Hf2Zr2TiAlN6 (C2)

This crystal was modelled from HfZrTiN3 (Imm2; itself made from TiN by substitution) by replacing 50% of the Ti by Al in an ordered pattern.

We optimised the atoms and lattice with plane-wave PBEsol in VASP, keeping the symmetry. For comparison we relaxed it with the machine-learned potential SevenNet-0.

Computing times, on virtual CPUs of a shared server
Method | k-points | One run
PBEsol (VASP) | 7×7×6 | 4.7 min on 2 CPUs
SevenNet-0 | n/a | under 1 s on 1 CPU
One run is the wall time to compute the 12-atom cell from scratch, at fixed geometry with those k-points, plus any analysis of its bands, orbitals and charges, which differs between methods.

The density of states is a broadened average over interpolated bands, and can be 20% or more from the value at the Fermi level itself.

Property | PBEsol | SevenNet-0
Formation energy (eV/atom) | −1.781 | −1.579
Volume per atom (Å³) | 10.78 | 11.24
Bulk modulus (GPa) | n/a | 266
Density of states within 0.4 eV of E_F (states/eV per atom) | 0.27 | n/a

It has no band gap in PBEsol, and the states at the Fermi level are mainly Ti d and Zr d.

At 0 K, SevenNet-0 finds no imaginary vibration in a supercell of 48 atoms. Its PBEsol energy of mixing from HfZrTiN3 and HfZrAlN3 in the C2 structure is −7 meV/atom.

The crystal is monoclinic (C2). Its primitive cell in extended XYZ format, in Å:
12
Lattice="1.5554 2.2208 -4.6867 -1.5554 -2.2208 -4.6867 -3.1057 4.438 0" pbc="T T T"
N -1.604 4.43 -4.601
N -1.502 0.008 -4.601
N -3.156 2.209 -6.381
N 0.051 2.229 -6.381
N -3.1 2.334 -3.083
N -0.006 2.104 -3.083
Al 0 0 -3.117
Ti -1.553 2.219 -7.818
Zr -1.553 2.219 -4.676
Zr 0 0 -9.357
Hf -1.553 2.219 -1.572
Hf 0 0 -6.257